Relaxed structures: HfIr

Superlattices of HfIr and TiIr were built with (110) interfaces. Each has n planes of Hf and then n of Ti, and n was varied. Each stands free: its atoms and lattice relaxed, so the two kinds of layer share one in-plane lattice. The two pure crystals are given unstrained, in the same structure.

HfIr (P4/mmm), unstable to distortion according to a learned potential, relaxed in vdW-DF3-opt1 (Quantum ESPRESSO):
{"group": "P4/mmm", "cell": {"a": 3.071, "c": 3.606}, "sites": [["Hf", "1a", 0, 0, 0], ["Ir", "1d", 0.5, 0.5, 0.5]]}

HfIr (P4/mmm), unstable to distortion according to a learned potential, relaxed in TPSS (VASP):
{"group": "P4/mmm", "cell": {"a": 3.08, "c": 3.624}, "sites": [["Hf", "1a", 0, 0, 0], ["Ir", "1d", 0.5, 0.5, 0.5]]}

HfIr (P4/mmm), unstable to distortion according to a learned potential, relaxed in optB88-vdW (SIESTA):
{"group": "P4/mmm", "cell": {"a": 3.1, "c": 3.623}, "sites": [["Hf", "1a", 0, 0, 0], ["Ir", "1d", 0.5, 0.5, 0.5]]}

HfTiIr2 (P4/mmm), 1 + 1 superlattice, unstable to distortion according to a learned potential, relaxed in r2SCAN (VASP):
{"group": "P4/mmm", "cell": {"a": 4.239, "c": 3.579}, "sites": [["Hf", "1c", 0.5, 0.5, 0], ["Ir", "2e", 0, 0.5, 0.5], ["Ti", "1a", 0, 0, 0]]}

HfTiIr2 (P4/mmm), 1 + 1 superlattice, unstable to distortion according to a learned potential, relaxed in PBEsol (VASP):
{"group": "P4/mmm", "cell": {"a": 4.211, "c": 3.557}, "sites": [["Hf", "1c", 0.5, 0.5, 0], ["Ir", "2e", 0, 0.5, 0.5], ["Ti", "1a", 0, 0, 0]]}

HfTiIr2 (P4/mmm), 1 + 1 superlattice, unstable to distortion according to a learned potential, relaxed in vdW-DF3-opt1 (Quantum ESPRESSO):
{"group": "P4/mmm", "cell": {"a": 4.226, "c": 3.562}, "sites": [["Hf", "1c", 0.5, 0.5, 0], ["Ir", "2e", 0, 0.5, 0.5], ["Ti", "1a", 0, 0, 0]]}

HfTiIr2 (P4/mmm), 1 + 1 superlattice, unstable to distortion according to a learned potential, relaxed in TPSS (VASP):
{"group": "P4/mmm", "cell": {"a": 4.239, "c": 3.574}, "sites": [["Hf", "1c", 0.5, 0.5, 0], ["Ir", "2e", 0, 0.5, 0.5], ["Ti", "1a", 0, 0, 0]]}

HfTiIr2 (P4/mmm), 1 + 1 superlattice, unstable to distortion according to a learned potential, relaxed in optB88-vdW (SIESTA):
{"group": "P4/mmm", "cell": {"a": 4.265, "c": 3.576}, "sites": [["Hf", "1c", 0.5, 0.5, 0], ["Ir", "2e", 0, 0.5, 0.5], ["Ti", "1a", 0, 0, 0]]}

HfTiIr2 (Pmma), 2 + 2 superlattice, unstable to distortion according to a learned potential, relaxed in PBEsol (VASP):
{"group": "Pmma", "cell": {"a": 4.217, "b": 3.554, "c": 8.416}, "sites": [["Hf", "2e", 0.25, 0, 0.8656], ["Ir", "2f", 0.25, 0.5, 0.1304], ["Ir", "2f", 0.25, 0.5, 0.6183], ["Ti", "2e", 0.25, 0, 0.3859]]}

HfTiIr2 (Pmmm), 3 + 3 superlattice, unstable to distortion according to a learned potential, relaxed in PBEsol (VASP):
{"group": "Pmmm", "cell": {"a": 3.564, "b": 4.214, "c": 12.594}, "sites": [["Hf", "1c", 0, 0, 0.5], ["Hf", "2r", 0, 0.5, 0.3211], ["Ir", "1b", 0.5, 0, 0], ["Ir", "1h", 0.5, 0.5, 0.5], ["Ir", "2s", 0.5, 0, 0.3258], ["Ir", "2t", 0.5, 0.5, 0.158], ["Ti", "1e", 0, 0.5, 0], ["Ti", "2q", 0, 0, 0.1532]]}

HfTiIr2 (Pmma), 4 + 4 superlattice, unstable to distortion according to a learned potential, relaxed in r2SCAN (VASP):
{"group": "Pmma", "cell": {"a": 4.255, "b": 3.584, "c": 16.88}, "sites": [["Hf", "2e", 0.25, 0, 0.0668], ["Hf", "2e", 0.25, 0, 0.7996], ["Ir", "2f", 0.25, 0.5, 0.1961], ["Ir", "2f", 0.25, 0.5, 0.4404], ["Ir", "2f", 0.25, 0.5, 0.678], ["Ir", "2f", 0.25, 0.5, 0.9346], ["Ti", "2e", 0.25, 0, 0.3263], ["Ti", "2e", 0.25, 0, 0.558]]}

HfTiIr2 (Pmma), 4 + 4 superlattice, unstable to distortion according to a learned potential, relaxed in PBEsol (VASP):
{"group": "Pmma", "cell": {"a": 4.218, "b": 3.569, "c": 16.751}, "sites": [["Hf", "2e", 0.25, 0, 0.0668], ["Hf", "2e", 0.25, 0, 0.7995], ["Ir", "2f", 0.25, 0.5, 0.1966], ["Ir", "2f", 0.25, 0.5, 0.4405], ["Ir", "2f", 0.25, 0.5, 0.6776], ["Ir", "2f", 0.25, 0.5, 0.9345], ["Ti", "2e", 0.25, 0, 0.3266], ["Ti", "2e", 0.25, 0, 0.5578]]}

TiIr (P4/mmm), unstable to distortion according to a learned potential, relaxed in vdW-DF3-opt1 (Quantum ESPRESSO):
{"group": "P4/mmm", "cell": {"a": 2.909, "c": 3.479}, "sites": [["Ir", "1d", 0.5, 0.5, 0.5], ["Ti", "1a", 0, 0, 0]]}
